Relaxed structures: Al4PAs2Sb

In Al4PAs2Sb, every Al atom was replaced by B, Ga or In. Each began in the structure of Al4PAs2Sb, and the atoms and the lattice relaxed within its symmetry.

Al4PAs2Sb (R3m), relaxed in vdW-DF-cx (SIESTA):
{"group": "R3m", "cell": {"a": 4.096, "c": 40.219}, "sites": [["Al", "3a", 0, 0, 0.2531], ["Al", "3a", 0, 0, 0.5046], ["Al", "3a", 0, 0, 0.7451], ["Al", "3a", 0, 0, 0.9969], ["As", "3a", 0, 0, 0.1913], ["As", "3a", 0, 0, 0.6835], ["P", "3a", 0, 0, 0.9373], ["Sb", "3a", 0, 0, 0.4382]]}

B4PAs2Sb (R3m), relaxed in vdW-DF-cx (SIESTA):
{"group": "R3m", "cell": {"a": 3.454, "c": 33.902}, "sites": [["As", "3a", 0, 0, 0.1915], ["As", "3a", 0, 0, 0.6838], ["B", "3a", 0, 0, 0.2536], ["B", "3a", 0, 0, 0.5045], ["B", "3a", 0, 0, 0.7448], ["B", "3a", 0, 0, 0.9965], ["P", "3a", 0, 0, 0.9383], ["Sb", "3a", 0, 0, 0.437]]}

Ga4PAs2Sb (R3m), relaxed in PBEsol (VASP):
{"group": "R3m", "cell": {"a": 4.049, "c": 39.67}, "sites": [["As", "3a", 0, 0, 0.3163], ["As", "3a", 0, 0, 0.8088], ["Ga", "3a", 0, 0, 0.0031], ["Ga", "3a", 0, 0, 0.2549], ["Ga", "3a", 0, 0, 0.4954], ["Ga", "3a", 0, 0, 0.7467], ["P", "3a", 0, 0, 0.0627], ["Sb", "3a", 0, 0, 0.562]]}

Ga4PAs2Sb (R3m), relaxed in vdW-DF-cx (SIESTA):
{"group": "R3m", "cell": {"a": 4.099, "c": 40.189}, "sites": [["As", "3a", 0, 0, 0.1911], ["As", "3a", 0, 0, 0.6838], ["Ga", "3a", 0, 0, 0.2531], ["Ga", "3a", 0, 0, 0.5043], ["Ga", "3a", 0, 0, 0.7453], ["Ga", "3a", 0, 0, 0.997], ["P", "3a", 0, 0, 0.9374], ["Sb", "3a", 0, 0, 0.4379]]}

In4PAs2Sb (R3m), relaxed in PBEsol (VASP):
{"group": "R3m", "cell": {"a": 4.342, "c": 42.663}, "sites": [["As", "3a", 0, 0, 0.3161], ["As", "3a", 0, 0, 0.809], ["In", "3a", 0, 0, 0.0029], ["In", "3a", 0, 0, 0.2546], ["In", "3a", 0, 0, 0.4958], ["In", "3a", 0, 0, 0.7471], ["P", "3a", 0, 0, 0.0628], ["Sb", "3a", 0, 0, 0.5618]]}

In4PAs2Sb (R3m), relaxed in vdW-DF-cx (SIESTA):
{"group": "R3m", "cell": {"a": 4.386, "c": 43.073}, "sites": [["As", "3a", 0, 0, 0.1909], ["As", "3a", 0, 0, 0.684], ["In", "3a", 0, 0, 0.2529], ["In", "3a", 0, 0, 0.5041], ["In", "3a", 0, 0, 0.7455], ["In", "3a", 0, 0, 0.9972], ["P", "3a", 0, 0, 0.9372], ["Sb", "3a", 0, 0, 0.4382]]}

Ga4PAs2Sb (R3m), held on the lattice of Al4PAs2Sb, relaxed in PBEsol (VASP):
{"group": "R3m", "cell": {"a": 4.063, "c": 39.923}, "sites": [["As", "3a", 0, 0, 0.1912], ["As", "3a", 0, 0, 0.6838], ["Ga", "3a", 0, 0, 0.2532], ["Ga", "3a", 0, 0, 0.5045], ["Ga", "3a", 0, 0, 0.745], ["Ga", "3a", 0, 0, 0.9968], ["P", "3a", 0, 0, 0.9374], ["Sb", "3a", 0, 0, 0.4379]]}

Ga4PAs2Sb (R3m), held on the lattice of Al4PAs2Sb, relaxed in vdW-DF-cx (SIESTA):
{"group": "R3m", "cell": {"a": 4.096, "c": 40.225}, "sites": [["As", "3a", 0, 0, 0.3161], ["As", "3a", 0, 0, 0.8089], ["Ga", "3a", 0, 0, 0.003], ["Ga", "3a", 0, 0, 0.2547], ["Ga", "3a", 0, 0, 0.4958], ["Ga", "3a", 0, 0, 0.7469], ["P", "3a", 0, 0, 0.0625], ["Sb", "3a", 0, 0, 0.5621]]}
